Relaxed structures: W4STe7

One point defect at a time was put into W4STe7: S-on-Te antisite (site 1 of 7); Te vacancy (site 3 of 7); Te vacancy (site 7 of 7). The perfect cell has 36 atoms. Its lattice was held, and the atoms relaxed.

A neutral S-on-Te antisite (site 1 of 7) in W4STe7 (P3m1), 36-atom cell, relaxed in r2SCAN+rVV10:
{"group": "P31m", "cell": {"a": 6.04, "c": 28.027}, "sites": [["S", "1a", 0, 0, 0.4365], ["S", "3c", 0, 0.3326, 0.5627], ["Te", "1a", 0, 0, 0.3154], ["Te", "1a", 0, 0, 0.8063], ["Te", "1a", 0, 0, 0.9362], ["Te", "2b", "1/3", "2/3", 0.321], ["Te", "2b", "1/3", "2/3", 0.4484], ["Te", "2b", "1/3", "2/3", 0.8063], ["Te", "2b", "1/3", "2/3", 0.9363], ["Te", "3c", 0, 0.3332, 0.0626], ["Te", "3c", 0, 0.3332, 0.6794], ["Te", "3c", 0, 0.3338, 0.1925], ["W", "1a", 0, 0, 0.1276], ["W", "1a", 0, 0, 0.6135], ["W", "2b", "1/3", "2/3", 0.1275], ["W", "2b", "1/3", "2/3", 0.6137], ["W", "3c", 0, 0.3163, 0.3843], ["W", "3c", 0, 0.3334, 0.8712]]}

A neutral S-on-Te antisite (site 1 of 7) in W4STe7 (P3m1), 36-atom cell, relaxed in rVV10:
{"group": "P31m", "cell": {"a": 6.138, "c": 28.109}, "sites": [["S", "1a", 0, 0, 0.4379], ["S", "3c", 0, 0.3325, 0.5616], ["Te", "1a", 0, 0, 0.3151], ["Te", "1a", 0, 0, 0.805], ["Te", "1a", 0, 0, 0.9368], ["Te", "2b", "1/3", "2/3", 0.321], ["Te", "2b", "1/3", "2/3", 0.4502], ["Te", "2b", "1/3", "2/3", 0.805], ["Te", "2b", "1/3", "2/3", 0.9368], ["Te", "3c", 0, 0.333, 0.6795], ["Te", "3c", 0, 0.3331, 0.0618], ["Te", "3c", 0, 0.3339, 0.1937], ["W", "1a", 0, 0, 0.1278], ["W", "1a", 0, 0, 0.6125], ["W", "2b", "1/3", "2/3", 0.1277], ["W", "2b", "1/3", "2/3", 0.6129], ["W", "3c", 0, 0.316, 0.3852], ["W", "3c", 0, 0.3334, 0.8708]]}

A neutral Te vacancy (site 3 of 7) in W4STe7 (P3m1), 36-atom cell, spin-polarized, relaxed in r2SCAN+rVV10:
{"group": "P31m", "cell": {"a": 6.04, "c": 28.027}, "sites": [["S", "1a", 0, 0, 0.5631], ["S", "2b", "1/3", "2/3", 0.5631], ["Te", "1a", 0, 0, 0.0566], ["Te", "1a", 0, 0, 0.6798], ["Te", "2b", "1/3", "2/3", 0.0682], ["Te", "2b", "1/3", "2/3", 0.1918], ["Te", "2b", "1/3", "2/3", 0.6799], ["Te", "3c", 0, 0.6657, 0.9365], ["Te", "3c", 0, 0.6663, 0.446], ["Te", "3c", 0, 0.667, 0.8066], ["Te", "3c", 0, 0.6675, 0.3161], ["W", "1a", 0, 0, 0.3812], ["W", "1a", 0, 0, 0.8717], ["W", "2b", "1/3", "2/3", 0.3809], ["W", "2b", "1/3", "2/3", 0.8714], ["W", "3c", 0, 0.6667, 0.6142], ["W", "3c", 0, 0.7083, 0.1287]]}

A neutral Te vacancy (site 3 of 7) in W4STe7 (P3m1), 36-atom cell, spin-polarized, relaxed in rVV10:
{"group": "P31m", "cell": {"a": 6.138, "c": 28.109}, "sites": [["S", "1a", 0, 0, 0.5621], ["S", "2b", "1/3", "2/3", 0.5621], ["Te", "1a", 0, 0, 0.0553], ["Te", "1a", 0, 0, 0.68], ["Te", "2b", "1/3", "2/3", 0.0683], ["Te", "2b", "1/3", "2/3", 0.1932], ["Te", "2b", "1/3", "2/3", 0.68], ["Te", "3c", 0, 0.6655, 0.9372], ["Te", "3c", 0, 0.6663, 0.4473], ["Te", "3c", 0, 0.667, 0.8054], ["Te", "3c", 0, 0.6677, 0.3155], ["W", "1a", 0, 0, 0.3816], ["W", "1a", 0, 0, 0.8715], ["W", "2b", "1/3", "2/3", 0.3813], ["W", "2b", "1/3", "2/3", 0.8712], ["W", "3c", 0, 0.6667, 0.6133], ["W", "3c", 0, 0.7115, 0.1294]]}

A neutral Te vacancy (site 7 of 7) in W4STe7 (P3m1), 36-atom cell, relaxed in r2SCAN+rVV10:
{"group": "P31m", "cell": {"a": 6.04, "c": 28.027}, "sites": [["S", "3c", 0, 0.3338, 0.5646], ["Te", "1a", 0, 0, 0.3179], ["Te", "1a", 0, 0, 0.4477], ["Te", "1a", 0, 0, 0.9419], ["Te", "2b", "1/3", "2/3", 0.3178], ["Te", "2b", "1/3", "2/3", 0.4477], ["Te", "2b", "1/3", "2/3", 0.8065], ["Te", "2b", "1/3", "2/3", 0.9299], ["Te", "3c", 0, 0.3321, 0.6814], ["Te", "3c", 0, 0.333, 0.1919], ["Te", "3c", 0, 0.3343, 0.062], ["W", "1a", 0, 0, 0.1267], ["W", "1a", 0, 0, 0.6153], ["W", "2b", "1/3", "2/3", 0.127], ["W", "2b", "1/3", "2/3", 0.6157], ["W", "3c", 0, 0.2896, 0.8693], ["W", "3c", 0, 0.3334, 0.3827]]}

A neutral Te vacancy (site 7 of 7) in W4STe7 (P3m1), 36-atom cell, relaxed in rVV10:
{"group": "P31m", "cell": {"a": 6.138, "c": 28.109}, "sites": [["S", "3c", 0, 0.3338, 0.5641], ["Te", "1a", 0, 0, 0.3175], ["Te", "1a", 0, 0, 0.4493], ["Te", "1a", 0, 0, 0.9431], ["Te", "2b", "1/3", "2/3", 0.3175], ["Te", "2b", "1/3", "2/3", 0.4493], ["Te", "2b", "1/3", "2/3", 0.8049], ["Te", "2b", "1/3", "2/3", 0.9296], ["Te", "3c", 0, 0.3319, 0.6822], ["Te", "3c", 0, 0.3329, 0.1928], ["Te", "3c", 0, 0.3345, 0.0609], ["W", "1a", 0, 0, 0.1266], ["W", "1a", 0, 0, 0.6149], ["W", "2b", "1/3", "2/3", 0.1269], ["W", "2b", "1/3", "2/3", 0.6155], ["W", "3c", 0, 0.2858, 0.8685], ["W", "3c", 0, 0.3334, 0.3834]]}
